Relaxed structures: CdHg3Te4

One point defect at a time was put into CdHg3Te4: Te vacancy (next to 4 Hg); Te vacancy (next to 2 Cd and 2 Hg); Hg vacancy (site 2 of 2). The perfect cell has 32 atoms. Its lattice was held, and the atoms relaxed.

CdHg3Te4 (P-4m2), relaxed in r2SCAN+D4:
{"group": "P-4m2", "cell": {"a": 4.632, "c": 13.053}, "sites": [["Cd", "1a", 0, 0, 0], ["Hg", "1d", 0, 0, 0.5], ["Hg", "2f", 0.5, 0.5, 0.2499], ["Te", "2g", 0, 0.5, 0.3749], ["Te", "2g", 0, 0.5, 0.8757]]}

A neutral Te vacancy (next to 4 Hg) in CdHg3Te4 (P-4m2), 32-atom cell, relaxed in r2SCAN:
{"group": "Imm2", "cell": {"a": 9.302, "b": 9.302, "c": 26.224}, "sites": [["Cd", "4c", 0.2393, 0.5, 0.2486], ["Cd", "4c", 0.2403, 0.5, 0.7504], ["Hg", "4c", 0.1498, 0.5, 0.4928], ["Hg", "4c", 0.2313, 0.5, 0.0056], ["Hg", "4d", 0, 0.1944, 0.3627], ["Hg", "4d", 0, 0.2256, 0.8854], ["Hg", "4d", 0, 0.2378, 0.1225], ["Hg", "4d", 0, 0.2386, 0.6237], ["Te", "2a", 0, 0, 0.1914], ["Te", "2a", 0, 0, 0.4437], ["Te", "2a", 0, 0, 0.6911], ["Te", "2a", 0, 0, 0.953], ["Te", "2b", 0, 0.5, 0.1827], ["Te", "2b", 0, 0.5, 0.6852], ["Te", "2b", 0, 0.5, 0.9356], ["Te", "8e", 0.2413, 0.2469, 0.8135], ["Te", "8e", 0.2476, 0.2589, 0.5607]]}

A neutral Te vacancy (next to 4 Hg) in CdHg3Te4 (P-4m2), 32-atom cell, relaxed in PBEsol:
{"group": "Imm2", "cell": {"a": 9.214, "b": 9.214, "c": 25.954}, "sites": [["Cd", "4c", 0.2403, 0, 0.2485], ["Cd", "4c", 0.241, 0, 0.7507], ["Hg", "4c", 0.1514, 0, 0.4932], ["Hg", "4c", 0.2341, 0, 0.0049], ["Hg", "4d", 0, 0.2595, 0.6237], ["Hg", "4d", 0, 0.2613, 0.1226], ["Hg", "4d", 0, 0.2744, 0.8857], ["Hg", "4d", 0, 0.3048, 0.3623], ["Te", "2a", 0, 0, 0.1827], ["Te", "2a", 0, 0, 0.6854], ["Te", "2a", 0, 0, 0.9358], ["Te", "2b", 0, 0.5, 0.1913], ["Te", "2b", 0, 0.5, 0.4437], ["Te", "2b", 0, 0.5, 0.6906], ["Te", "2b", 0, 0.5, 0.9544], ["Te", "8e", 0.2398, 0.2534, 0.8135], ["Te", "8e", 0.2479, 0.2406, 0.5604]]}

A neutral Te vacancy (next to 4 Hg) in CdHg3Te4 (P-4m2), 32-atom cell, relaxed in r2SCAN+D4:
{"group": "Imm2", "cell": {"a": 9.264, "b": 9.264, "c": 26.105}, "sites": [["Cd", "4c", 0.2384, 0.5, 0.2482], ["Cd", "4c", 0.2404, 0.5, 0.7513], ["Hg", "4c", 0.1506, 0.5, 0.4895], ["Hg", "4c", 0.2304, 0.5, 0.0066], ["Hg", "4d", 0, 0.1959, 0.3643], ["Hg", "4d", 0, 0.2257, 0.8855], ["Hg", "4d", 0, 0.2358, 0.122], ["Hg", "4d", 0, 0.2394, 0.6237], ["Te", "2a", 0, 0, 0.1919], ["Te", "2a", 0, 0, 0.4449], ["Te", "2a", 0, 0, 0.6909], ["Te", "2a", 0, 0, 0.9536], ["Te", "2b", 0, 0.5, 0.1816], ["Te", "2b", 0, 0.5, 0.6858], ["Te", "2b", 0, 0.5, 0.9358], ["Te", "8e", 0.2419, 0.2457, 0.8139], ["Te", "8e", 0.2472, 0.2616, 0.5601]]}

A neutral Te vacancy (next to 2 Cd and 2 Hg) in CdHg3Te4 (P-4m2), 32-atom cell, relaxed in r2SCAN:
{"group": "Imm2", "cell": {"a": 9.302, "b": 9.302, "c": 26.224}, "sites": [["Cd", "4c", 0.2005, 0.5, 0.2592], ["Cd", "4c", 0.2292, 0.5, 0.7415], ["Hg", "4c", 0.2328, 0.5, 0.5034], ["Hg", "4c", 0.2359, 0.5, 0.0011], ["Hg", "4d", 0, 0.1516, 0.6348], ["Hg", "4d", 0, 0.231, 0.1185], ["Hg", "4d", 0, 0.2348, 0.8772], ["Hg", "4d", 0, 0.238, 0.3739], ["Te", "2a", 0, 0, 0.189], ["Te", "2a", 0, 0, 0.4398], ["Te", "2a", 0, 0, 0.9443], ["Te", "2b", 0, 0.5, 0.1806], ["Te", "2b", 0, 0.5, 0.433], ["Te", "2b", 0, 0.5, 0.6737], ["Te", "2b", 0, 0.5, 0.9334], ["Te", "8e", 0.2393, 0.2465, 0.5645], ["Te", "8e", 0.2454, 0.2563, 0.8104]]}

A neutral Te vacancy (next to 2 Cd and 2 Hg) in CdHg3Te4 (P-4m2), 32-atom cell, relaxed in PBEsol:
{"group": "Imm2", "cell": {"a": 9.214, "b": 9.214, "c": 25.954}, "sites": [["Cd", "4c", 0.2023, 0.5, 0.2592], ["Cd", "4c", 0.2285, 0.5, 0.741], ["Hg", "4c", 0.2355, 0.5, 0.5032], ["Hg", "4c", 0.2398, 0.5, 0.0012], ["Hg", "4d", 0, 0.1532, 0.6343], ["Hg", "4d", 0, 0.2338, 0.1193], ["Hg", "4d", 0, 0.2378, 0.8771], ["Hg", "4d", 0, 0.2404, 0.3735], ["Te", "2a", 0, 0, 0.1891], ["Te", "2a", 0, 0, 0.4393], ["Te", "2a", 0, 0, 0.9438], ["Te", "2b", 0, 0.5, 0.1807], ["Te", "2b", 0, 0.5, 0.4334], ["Te", "2b", 0, 0.5, 0.6722], ["Te", "2b", 0, 0.5, 0.9345], ["Te", "8e", 0.2387, 0.2469, 0.5649], ["Te", "8e", 0.2452, 0.2575, 0.8104]]}

A neutral Te vacancy (next to 2 Cd and 2 Hg) in CdHg3Te4 (P-4m2), 32-atom cell, relaxed in r2SCAN+D4:
{"group": "Imm2", "cell": {"a": 9.264, "b": 9.264, "c": 26.105}, "sites": [["Cd", "4c", 0.2034, 0.5, 0.2575], ["Cd", "4c", 0.2294, 0.5, 0.7414], ["Hg", "4c", 0.2307, 0.5, 0.5039], ["Hg", "4c", 0.2368, 0.5, 0.0011], ["Hg", "4d", 0, 0.1523, 0.6377], ["Hg", "4d", 0, 0.2307, 0.1175], ["Hg", "4d", 0, 0.2337, 0.8776], ["Hg", "4d", 0, 0.2382, 0.373], ["Te", "2a", 0, 0, 0.1888], ["Te", "2a", 0, 0, 0.4392], ["Te", "2a", 0, 0, 0.9454], ["Te", "2b", 0, 0.5, 0.1796], ["Te", "2b", 0, 0.5, 0.4325], ["Te", "2b", 0, 0.5, 0.6732], ["Te", "2b", 0, 0.5, 0.9336], ["Te", "8e", 0.2368, 0.2459, 0.5651], ["Te", "8e", 0.2442, 0.2556, 0.81]]}

A neutral Hg vacancy (site 2 of 2) in CdHg3Te4 (P-4m2), 32-atom cell, relaxed in r2SCAN:
{"group": "I-4m2", "cell": {"a": 9.302, "c": 26.224}, "sites": [["Cd", "2c", 0, 0.5, 0.25], ["Cd", "2d", 0, 0.5, 0.75], ["Cd", "4e", 0, 0, 0.2504], ["Hg", "2b", 0, 0, 0.5], ["Hg", "4f", 0, 0.5, 0.5092], ["Hg", "16j", 0.2379, 0.251, 0.8791], ["Te", "8i", 0, 0.2285, 0.9447], ["Te", "8i", 0, 0.2495, 0.1868], ["Te", "8i", 0, 0.2511, 0.6859], ["Te", "8i", 0, 0.2538, 0.4383]]}

A neutral Hg vacancy (site 2 of 2) in CdHg3Te4 (P-4m2), 32-atom cell, relaxed in PBEsol:
{"group": "I-4m2", "cell": {"a": 9.214, "c": 25.954}, "sites": [["Cd", "2c", 0, 0.5, 0.25], ["Cd", "2d", 0, 0.5, 0.75], ["Cd", "4e", 0, 0, 0.2513], ["Hg", "2b", 0, 0, 0.5], ["Hg", "4f", 0, 0.5, 0.5082], ["Hg", "16j", 0.2371, 0.2498, 0.8793], ["Te", "8i", 0, 0.2257, 0.9462], ["Te", "8i", 0, 0.2487, 0.1869], ["Te", "8i", 0, 0.252, 0.6852], ["Te", "8i", 0, 0.2538, 0.4383]]}

A neutral Hg vacancy (site 2 of 2) in CdHg3Te4 (P-4m2), 32-atom cell, relaxed in r2SCAN+D4:
{"group": "I-4m2", "cell": {"a": 9.264, "c": 26.105}, "sites": [["Cd", "2c", 0, 0.5, 0.25], ["Cd", "2d", 0, 0.5, 0.75], ["Cd", "4e", 0, 0, 0.2509], ["Hg", "2b", 0, 0, 0.5], ["Hg", "4f", 0, 0.5, 0.5099], ["Hg", "16j", 0.2374, 0.2505, 0.8794], ["Te", "8i", 0, 0.2262, 0.9456], ["Te", "8i", 0, 0.2491, 0.1869], ["Te", "8i", 0, 0.2516, 0.6855], ["Te", "8i", 0, 0.2543, 0.4384]]}
